Relaxed structures: MgZr3Pt2PdIn2

One point defect at a time was put into MgZr3Pt2PdIn2: Zr vacancy (13-fold site); In-on-Zr antisite (13-fold site); Zr interstitial. The perfect cell has 27 atoms. Its lattice was held, and the atoms relaxed.

MgZr3Pt2PdIn2 (Cm), relaxed in r2SCAN:
{"group": "Cm", "cell": {"a": 7.407, "b": 13.16, "c": 3.556, "beta": 90.0}, "sites": [["In", "4b", 0.3911, 0.1331, 0], ["Mg", "2a", 0.0054, 0, 0.0001], ["Pd", "2a", 0.2596, 0, 0.5], ["Pt", "4b", 0.2681, 0.3371, 0], ["Zr", "2a", 0.1715, 0.5, 0.5003], ["Zr", "4b", 0.0519, 0.1993, 0.4999]]}

MgZr3Pt2PdIn2 (Cm), relaxed in PBEsol:
{"group": "Cm", "cell": {"a": 7.378, "b": 13.079, "c": 3.51, "beta": 90.0}, "sites": [["In", "4b", 0.3922, 0.1338, 0], ["Mg", "2a", 0.0028, 0, 0.0001], ["Pd", "2a", 0.2597, 0, 0.5], ["Pt", "4b", 0.2677, 0.3366, 0], ["Zr", "2a", 0.1684, 0.5, 0.5002], ["Zr", "4b", 0.054, 0.199, 0.4999]]}

A neutral Zr vacancy (13-fold site) in MgZr3Pt2PdIn2 (Cm), 27-atom cell, relaxed in r2SCAN:
26
Lattice="-3.5562 0 -7.4068 -3.5562 6.5802 3.7034 3.5562 6.5802 -3.7034" pbc="T T T"
Pd -1.529 6.58 -9.325
Zr -1.785 2.608 -6.967
Zr -1.785 10.552 -6.967
Zr -1.692 6.58 -6.106
Pt -3.509 4.447 -5.408
Pt -3.509 8.714 -5.408
Pt -0.179 4.281 -5.298
Pt -0.179 8.88 -5.298
In -3.499 1.759 -4.375
In -3.499 11.402 -4.375
Mg 3.145 6.58 -4.246
Mg 0.083 6.58 -3.691
Mg -3.492 6.58 -3.634
Zr -1.783 3.889 -3.121
Zr -1.783 9.271 -3.121
Pd -5.642 6.58 -2.169
Pt 0.183 2.296 -1.738
Pd -1.778 6.58 -1.702
Pt 0.183 10.864 -1.738
In 0.168 4.943 -0.811
In 0.168 8.217 -0.811
In -3.786 5.037 -0.706
In -3.786 8.123 -0.706
Zr -1.748 2.742 0.307
Zr -1.748 10.418 0.307
Zr -1.672 6.58 1.25

A neutral Zr vacancy (13-fold site) in MgZr3Pt2PdIn2 (Cm), 27-atom cell, relaxed in PBEsol:
26
Lattice="-3.5104 0 -7.3781 -3.5104 6.5394 3.689 3.5104 6.5394 -3.689" pbc="T T T"
Pd -1.495 6.539 -9.311
Zr -1.758 2.57 -6.927
Zr -1.758 10.509 -6.927
Zr -1.669 6.539 -6.112
Pt -3.455 4.413 -5.39
Pt -3.455 8.665 -5.39
Pt -0.213 4.251 -5.273
Pt -0.213 8.827 -5.273
In -3.458 1.763 -4.349
Mg 3.059 6.539 -4.302
In -3.458 11.316 -4.349
Mg 0.048 6.539 -3.674
Mg -3.43 6.539 -3.631
Zr -1.765 3.845 -3.057
Zr -1.765 9.234 -3.057
Pd -5.594 6.539 -2.173
Pt 0.226 2.289 -1.745
Pd -1.755 6.539 -1.669
Pt 0.226 10.79 -1.745
In 0.183 4.902 -0.802
In 0.183 8.176 -0.802
In -3.751 5.004 -0.694
In -3.751 8.075 -0.694
Zr -1.711 2.7 0.297
Zr -1.711 10.379 0.297
Zr -1.636 6.539 1.227

A neutral In-on-Zr antisite (13-fold site) in MgZr3Pt2PdIn2 (Cm), 27-atom cell, relaxed in r2SCAN:
27
Lattice="-3.5562 0 -7.4068 -3.5562 6.5802 3.7034 3.5562 6.5802 -3.7034" pbc="T T T"
Pd -1.773 6.58 -9.154
Zr -1.806 2.816 -6.902
Zr -1.806 10.345 -6.902
Zr -1.786 6.58 -6.082
In 1.898 6.58 -6.028
Pt -3.77 4.449 -5.415
Pt 0.095 4.442 -5.444
Pt -3.77 8.712 -5.415
Pt 0.095 8.718 -5.444
In -3.549 1.746 -4.506
In -3.549 11.414 -4.506
Mg -3.738 6.58 -3.694
Mg 0.084 6.58 -3.696
Mg -7.016 6.58 -3.612
Zr -1.786 4.025 -3.453
Zr -1.786 9.135 -3.453
Pd -1.841 6.58 -1.942
Pt 0.112 2.203 -1.708
Pt 0.112 10.958 -1.708
Pd -5.274 6.58 -1.619
In -3.487 4.768 -0.829
In -0.076 4.862 -0.832
In -0.076 8.298 -0.832
In -3.487 8.393 -0.829
Zr -1.759 2.578 0.414
Zr -1.759 10.582 0.414
Zr -1.847 6.58 1.158

A neutral In-on-Zr antisite (13-fold site) in MgZr3Pt2PdIn2 (Cm), 27-atom cell, relaxed in PBEsol:
27
Lattice="-3.5104 0 -7.3781 -3.5104 6.5394 3.689 3.5104 6.5394 -3.689" pbc="T T T"
Pd -1.748 6.539 -9.117
Zr -1.781 2.803 -6.852
Zr -1.781 10.275 -6.852
Zr -1.766 6.539 -6.079
In 1.879 6.539 -6.045
Pt -3.741 4.418 -5.396
Pt 0.117 4.412 -5.425
Pt -3.741 8.661 -5.396
Pt 0.117 8.667 -5.425
In -3.497 1.743 -4.479
In -3.497 11.336 -4.479
Mg -3.695 6.539 -3.703
Mg 0.083 6.539 -3.697
Mg -6.922 6.539 -3.618
Zr -1.764 4.014 -3.436
Zr -1.764 9.065 -3.436
Pd -1.825 6.539 -1.928
Pt 0.107 2.195 -1.701
Pt 0.107 10.884 -1.701
Pd -5.199 6.539 -1.621
In -3.445 4.723 -0.814
In -0.077 4.823 -0.819
In -0.077 8.255 -0.819
In -3.445 8.356 -0.814
Zr -1.736 2.549 0.431
Zr -1.736 10.529 0.431
Zr -1.831 6.539 1.128

A neutral Zr interstitial in MgZr3Pt2PdIn2 (Cm), 27-atom cell, relaxed in r2SCAN:
28
Lattice="-3.5562 0 -7.4068 -3.5562 6.5802 3.7034 3.5562 6.5802 -3.7034" pbc="T T T"
Mg -0.075 6.674 -11.024
Pd -1.831 6.644 -8.944
Zr -1.831 2.662 -6.996
Zr -1.845 10.74 -7.044
Zr 1.866 6.625 -6.271
Zr -1.728 5.496 -6.191
Zr -1.738 8.036 -6.248
Pt 0.461 4.379 -5.452
Pt -4.017 8.874 -5.464
Pt -3.89 4.382 -5.445
Pt 0.549 8.871 -5.433
In -3.339 1.746 -4.609
In -3.378 11.496 -4.605
Mg -3.483 6.67 -3.954
Mg -0.003 6.659 -3.753
Zr -1.753 4.017 -3.401
Zr -1.776 9.239 -3.389
Zr 1.726 4.155 -3.135
Zr 1.729 9.159 -3.092
Pd -5.106 6.63 -1.931
Pd -1.944 6.601 -1.936
Pt -0.024 2.211 -1.718
Pt -0.075 11.063 -1.72
In -0.228 4.844 -0.884
In -0.273 8.406 -0.898
In -3.516 4.808 -0.801
In -3.491 8.426 -0.79
Zr -1.885 6.608 1.202
